Computed properties of V3MoO8 (Immm)

V3MoO8 was modelled from VO2 (P42/mnm) by replacing 25% of the V by Mo in an ordered pattern.

PBEsol: plane-wave DFT (VASP), gave the structure
PET-OMat-S: machine-learned potential, relaxed for itself
LAK: meta-GGA DFT (VASP), at the PBEsol geometry

Computing times, on virtual CPUs of a shared server
Method | k-points | One run
PBEsol (VASP) | 8×8×8 | 2.4 min on 12 CPUs
LAK (VASP) | 8×8×8 | 5 min on 16 CPUs
PET-OMat-S | n/a | under 1 s on 1 CPU
One run is the wall time to compute the 12-atom cell from scratch, at fixed geometry with those k-points, plus any analysis of its bands, orbitals and charges, which differs between methods.

The density of states is a broadened average over interpolated bands, and can be 20% or more from the value at the Fermi level itself. PBEsol often misses the gap of magnetic compounds like this one. The spins were started parallel, and another order may lie lower.

The crystal is orthorhombic, Immm (No. 71), with a = 5.645 Å, b = 6.481 Å, c = 6.559 Å. Its sites are O 4g (0, 0.300, 0), 4h (0, 0.205, 1/2), 8m (0.252, 0, 0.207); Mo 2a (0, 0, 0); V 2b (1/2, 0, 0), 4f (0.241, 0, 1/2).

Formation energy (eV/atom): PBEsol gives −2.347
Spin moment per atom (μB): PBEsol gives 0.34, LAK gives 0.42
Volume per atom (Å³): PBEsol gives 10.00, PET-OMat-S gives 10.68
Bulk modulus (GPa): PET-OMat-S gives 216
Density of states within 0.4 eV of E_F (states/eV per atom): PBEsol gives 0.56, LAK gives 0.33

It has no band gap in PBEsol, and the states at the Fermi level are mainly V d and Mo d. Local-orbital LDA in the program SIESTA disagrees on the spin moment per atom, giving 0.00 μB.

At 0 K, PET-OMat-S finds no imaginary vibration at the zone centre.